Computed properties of SrHfSe3 (Pm-3m)

SrHfSe3 was built from SrHfO3 (Pm-3m) by replacing O by Se.

Method
The geometry is from PBEsol (Quantum ESPRESSO, 45 Ry cutoff) under symmetry constraints. Single-point runs followed with the hybrid HSE06 (PySCF). Values from the machine-learned potential MACE-MPA-0 and LAK (VASP) follow a separate relaxation.

Computing times, on virtual CPUs of a shared server
Method | k-points | One run
PBEsol (Quantum ESPRESSO) | 5×5×5 | 2.3 min on 1 CPU
LAK (VASP) | 5×5×5 | not given
HSE06 (PySCF) | 3×3×3 | not given
MACE-MPA-0 | n/a | under 1 s on 1 CPU
One run is the wall time to compute the 5-atom cell from scratch, at fixed geometry with those k-points, plus any analysis of its bands, orbitals and charges, which differs between methods.

A machine-learned potential finds that this structure, once disturbed, distorts and gains at least 166 meV per atom. The HSE06 k-mesh misses a band edge, which was reached by a step of 0.43 eV along the PBEsol bands.

Structure
The crystal is cubic (Pm-3m). Its primitive cell in extended XYZ format, in Å:
5
Lattice="5.1556 0 0 0 5.1556 0 0 0 5.1556" pbc="T T T"
Se 0 2.578 0
Se 0 0 2.578
Se 2.578 0 0
Sr 2.578 2.578 2.578
Hf 0 0 0

Hf has 6 Se at 2.58 Å.

Properties
Property | PBEsol | HSE06 | MACE-MPA-0 | LAK
Band gap (eV) | 0.16 | 0.75 | n/a | 0.79
Formation energy (eV/atom) | −1.427 | n/a | −1.451 | −1.560
Volume per atom (Å³) | 27.41 | n/a | 28.04 | 28.68
Bulk modulus (GPa) | 69 | n/a | 64 | 67
Harmonic-mean electron mass (m_e) | n/a | n/a | n/a | 0.246
Harmonic-mean hole mass (m_e) | n/a | n/a | n/a | 0.53
Shear modulus (GPa) | 31 | n/a | 27 | 32

G0W0@PBE in the program ABINIT has no result, as it failed a test of convergence. G0W0@PBE in the program VASP has no result, as it needs a gap in the underlying bands, and they have none.

Stability
At 0 K, PBEsol finds it unstable, with imaginary vibration at the zone centre (down to 69i cm⁻¹).